Relaxed structures: In7Sn5

In In7Sn5, one Sn atom in 15 (next to 6 In and 6 Sn) was replaced by Zn or Cd. All runs used one cell of 36 atoms, in which the atoms and the lattice relaxed.

In7Sn5 (Pmm2), relaxed in PBEsol (doubtful: the k-mesh, or the interpolation on it, may be too coarse):
{"group": "Pmm2", "cell": {"a": 3.342, "b": 10.194, "c": 9.163}, "sites": [["In", "1a", 0, 0, 0.5066], ["In", "1a", 0, 0, 0.9928], ["In", "1d", 0.5, 0.5, 0.2527], ["In", "2g", 0, 0.3316, 0.4979], ["In", "2h", 0.5, 0.1695, 0.7498], ["Sn", "1d", 0.5, 0.5, 0.7492], ["Sn", "2g", 0, 0.3331, 0.0031], ["Sn", "2h", 0.5, 0.1632, 0.2488]]}

In7Sn5 (Pmm2), relaxed in r2SCAN (doubtful: the k-mesh, or the interpolation on it, may be too coarse):
{"group": "Pmm2", "cell": {"a": 3.371, "b": 10.32, "c": 9.242}, "sites": [["In", "1a", 0, 0, 0.5075], ["In", "1a", 0, 0, 0.9916], ["In", "1d", 0.5, 0.5, 0.2522], ["In", "2g", 0, 0.3317, 0.4973], ["In", "2h", 0.5, 0.1704, 0.7496], ["Sn", "1d", 0.5, 0.5, 0.7502], ["Sn", "2g", 0, 0.3323, 0.0037], ["Sn", "2h", 0.5, 0.1625, 0.2488]]}

In7Sn5 (Pmm2), relaxed in HSE06 (doubtful: the k-mesh, or the interpolation on it, may be too coarse):
{"group": "Pmm2", "cell": {"a": 3.383, "b": 10.326, "c": 9.267}, "sites": [["In", "1a", 0, 0, 0.5053], ["In", "1a", 0, 0, 0.9938], ["In", "1d", 0.5, 0.5, 0.2504], ["In", "2g", 0, 0.3325, 0.4977], ["In", "2h", 0.5, 0.17, 0.7501], ["Sn", "1d", 0.5, 0.5, 0.7522], ["Sn", "2g", 0, 0.3327, 0.0033], ["Sn", "2h", 0.5, 0.1635, 0.2482]]}

In7Sn5 (Pmm2), relaxed in HISS (doubtful: the k-mesh, or the interpolation on it, may be too coarse):
{"group": "Pmm2", "cell": {"a": 3.37, "b": 10.292, "c": 9.22}, "sites": [["In", "1a", 0, 0, 0.5063], ["In", "1a", 0, 0, 0.9932], ["In", "1d", 0.5, 0.5, 0.2513], ["In", "2g", 0, 0.3321, 0.4976], ["In", "2h", 0.5, 0.17, 0.75], ["Sn", "1d", 0.5, 0.5, 0.7507], ["Sn", "2g", 0, 0.3328, 0.0033], ["Sn", "2h", 0.5, 0.1635, 0.2486]]}

Zn substituting for Sn (next to 6 In and 6 Sn) in In7Sn5 (Pmm2), 1 in 15, relaxed in PBEsol (doubtful: the k-mesh, or the interpolation on it, may be too coarse):
{"group": "Pmm2", "cell": {"a": 9.982, "b": 10.166, "c": 9.14}, "sites": [["In", "1b", 0, 0.5, 0.2524], ["In", "1c", 0.5, 0, 0.0041], ["In", "1c", 0.5, 0, 0.4924], ["In", "2e", 0.1667, 0, 0.4993], ["In", "2e", 0.1668, 0, 0.9993], ["In", "2f", 0.3292, 0.5, 0.2544], ["In", "2g", 0, 0.1659, 0.7494], ["In", "2h", 0.5, 0.3327, 0.4972], ["In", "4i", 0.1613, 0.337, 0.5105], ["In", "4i", 0.3352, 0.1657, 0.7492], ["Sn", "2f", 0.3321, 0.5, 0.7496], ["Sn", "2g", 0, 0.1696, 0.2498], ["Sn", "2h", 0.5, 0.335, 0.004], ["Sn", "4i", 0.1615, 0.3379, 0.9912], ["Sn", "4i", 0.328, 0.1727, 0.2482], ["Zn", "1b", 0, 0.5, 0.7496]]}

Zn substituting for Sn (next to 6 In and 6 Sn) in In7Sn5 (Pmm2), 1 in 15, relaxed in r2SCAN (doubtful: the k-mesh, or the interpolation on it, may be too coarse):
{"group": "Pmm2", "cell": {"a": 10.05, "b": 10.349, "c": 9.199}, "sites": [["In", "1b", 0, 0.5, 0.2516], ["In", "1c", 0.5, 0, 0.0112], ["In", "1c", 0.5, 0, 0.4808], ["In", "2e", 0.1693, 0, 0.0059], ["In", "2e", 0.1703, 0, 0.4938], ["In", "2f", 0.3257, 0.5, 0.2578], ["In", "2g", 0, 0.1589, 0.7496], ["In", "2h", 0.5, 0.3343, 0.5], ["In", "4i", 0.1595, 0.3364, 0.5137], ["In", "4i", 0.3364, 0.1646, 0.7497], ["Sn", "2f", 0.3288, 0.5, 0.7499], ["Sn", "2g", 0, 0.1712, 0.2509], ["Sn", "2h", 0.5, 0.3402, 0.0044], ["Sn", "4i", 0.1588, 0.3393, 0.9866], ["Sn", "4i", 0.3277, 0.1828, 0.2466], ["Zn", "1b", 0, 0.5, 0.7465]]}

Zn substituting for Sn (next to 6 In and 6 Sn) in In7Sn5 (Pmm2), 1 in 15, relaxed in HSE06 (doubtful: the k-mesh, or the interpolation on it, may be too coarse):
{"group": "Pmm2", "cell": {"a": 10.106, "b": 10.316, "c": 9.242}, "sites": [["In", "1b", 0, 0.5, 0.2519], ["In", "1c", 0.5, 0, 0.0075], ["In", "1c", 0.5, 0, 0.4879], ["In", "2e", 0.1668, 0, 0.0027], ["In", "2e", 0.1672, 0, 0.4956], ["In", "2f", 0.329, 0.5, 0.2539], ["In", "2g", 0, 0.1645, 0.7498], ["In", "2h", 0.5, 0.3331, 0.4976], ["In", "4i", 0.162, 0.3369, 0.5108], ["In", "4i", 0.3351, 0.1657, 0.7501], ["Sn", "2f", 0.3327, 0.5, 0.752], ["Sn", "2g", 0, 0.1713, 0.2502], ["Sn", "2h", 0.5, 0.3364, 0.004], ["Sn", "4i", 0.1608, 0.3388, 0.991], ["Sn", "4i", 0.3274, 0.1761, 0.2464], ["Zn", "1b", 0, 0.5, 0.7493]]}

Zn substituting for Sn (next to 6 In and 6 Sn) in In7Sn5 (Pmm2), 1 in 15, relaxed in HISS (doubtful: the k-mesh, or the interpolation on it, may be too coarse):
{"group": "Pmm2", "cell": {"a": 10.073, "b": 10.264, "c": 9.205}, "sites": [["In", "1b", 0, 0.5, 0.2523], ["In", "1c", 0.5, 0, 0.0074], ["In", "1c", 0.5, 0, 0.487], ["In", "2e", 0.1671, 0, 0.0021], ["In", "2e", 0.1675, 0, 0.4966], ["In", "2f", 0.3283, 0.5, 0.2549], ["In", "2g", 0, 0.1639, 0.7496], ["In", "2h", 0.5, 0.3331, 0.4977], ["In", "4i", 0.1615, 0.3367, 0.5111], ["In", "4i", 0.3355, 0.1657, 0.7499], ["Sn", "2f", 0.3324, 0.5, 0.7511], ["Sn", "2g", 0, 0.1707, 0.2502], ["Sn", "2h", 0.5, 0.3371, 0.0051], ["Sn", "4i", 0.1601, 0.339, 0.9901], ["Sn", "4i", 0.3271, 0.1767, 0.2467], ["Zn", "1b", 0, 0.5, 0.7484]]}

Cd substituting for Sn (next to 6 In and 6 Sn) in In7Sn5 (Pmm2), 1 in 15, relaxed in PBEsol (doubtful: the k-mesh, or the interpolation on it, may be too coarse):
{"group": "Pmm2", "cell": {"a": 9.994, "b": 10.157, "c": 9.194}, "sites": [["Cd", "1b", 0, 0.5, 0.7462], ["In", "1b", 0, 0.5, 0.2526], ["In", "1c", 0.5, 0, 0.4993], ["In", "1c", 0.5, 0, 0.9977], ["In", "2e", 0.1665, 0, 0.5024], ["In", "2e", 0.1666, 0, 0.9962], ["In", "2f", 0.3317, 0.5, 0.2544], ["In", "2g", 0, 0.1678, 0.7499], ["In", "2h", 0.5, 0.3324, 0.4971], ["In", "4i", 0.1647, 0.3338, 0.5038], ["In", "4i", 0.3343, 0.1676, 0.7493], ["Sn", "2f", 0.333, 0.5, 0.7503], ["Sn", "2g", 0, 0.1663, 0.2508], ["Sn", "2h", 0.5, 0.3343, 0.0035], ["Sn", "4i", 0.1642, 0.335, 0.9982], ["Sn", "4i", 0.3301, 0.1681, 0.2477]]}

Cd substituting for Sn (next to 6 In and 6 Sn) in In7Sn5 (Pmm2), 1 in 15, relaxed in r2SCAN (doubtful: the k-mesh, or the interpolation on it, may be too coarse):
{"group": "Pmm2", "cell": {"a": 10.072, "b": 10.274, "c": 9.294}, "sites": [["Cd", "1b", 0, 0.5, 0.7444], ["In", "1b", 0, 0.5, 0.2523], ["In", "1c", 0.5, 0, 0.4968], ["In", "1c", 0.5, 0, 0.9982], ["In", "2e", 0.1671, 0, 0.5021], ["In", "2e", 0.1673, 0, 0.9967], ["In", "2f", 0.3311, 0.5, 0.2558], ["In", "2g", 0, 0.1667, 0.7505], ["In", "2h", 0.5, 0.3322, 0.4973], ["In", "4i", 0.1645, 0.3332, 0.5041], ["In", "4i", 0.3347, 0.1682, 0.7493], ["Sn", "2f", 0.333, 0.5, 0.7513], ["Sn", "2g", 0, 0.1659, 0.251], ["Sn", "2h", 0.5, 0.3354, 0.0045], ["Sn", "4i", 0.1634, 0.3351, 0.9977], ["Sn", "4i", 0.3294, 0.1699, 0.2467]]}

Cd substituting for Sn (next to 6 In and 6 Sn) in In7Sn5 (Pmm2), 1 in 15, relaxed in HSE06 (doubtful: the k-mesh, or the interpolation on it, may be too coarse):
{"group": "Pmm2", "cell": {"a": 10.112, "b": 10.297, "c": 9.31}, "sites": [["Cd", "1b", 0, 0.5, 0.7466], ["In", "1b", 0, 0.5, 0.2514], ["In", "1c", 0.5, 0, 0.4968], ["In", "1c", 0.5, 0, 0.9992], ["In", "2e", 0.1668, 0, 0.9984], ["In", "2e", 0.1669, 0, 0.5001], ["In", "2f", 0.3319, 0.5, 0.2537], ["In", "2g", 0, 0.1669, 0.7506], ["In", "2h", 0.5, 0.3327, 0.4974], ["In", "4i", 0.1652, 0.3338, 0.5037], ["In", "4i", 0.334, 0.1679, 0.7498], ["Sn", "2f", 0.3338, 0.5, 0.7529], ["Sn", "2g", 0, 0.1669, 0.2507], ["Sn", "2h", 0.5, 0.3351, 0.0033], ["Sn", "4i", 0.1642, 0.3353, 0.9984], ["Sn", "4i", 0.3297, 0.1696, 0.2463]]}

Cd substituting for Sn (next to 6 In and 6 Sn) in In7Sn5 (Pmm2), 1 in 15, relaxed in HISS (doubtful: the k-mesh, or the interpolation on it, may be too coarse):
{"group": "Pmm2", "cell": {"a": 10.067, "b": 10.249, "c": 9.279}, "sites": [["Cd", "1b", 0, 0.5, 0.7458], ["In", "1b", 0, 0.5, 0.2519], ["In", "1c", 0.5, 0, 0.4975], ["In", "1c", 0.5, 0, 0.9983], ["In", "2e", 0.1666, 0, 0.5019], ["In", "2e", 0.1668, 0, 0.9971], ["In", "2f", 0.3318, 0.5, 0.2546], ["In", "2g", 0, 0.1673, 0.7506], ["In", "2h", 0.5, 0.3324, 0.4971], ["In", "4i", 0.1649, 0.3335, 0.5035], ["In", "4i", 0.3344, 0.1681, 0.7496], ["Sn", "2f", 0.3338, 0.5, 0.7516], ["Sn", "2g", 0, 0.1663, 0.2508], ["Sn", "2h", 0.5, 0.3352, 0.0041], ["Sn", "4i", 0.1639, 0.3352, 0.9983], ["Sn", "4i", 0.3296, 0.1693, 0.2466]]}
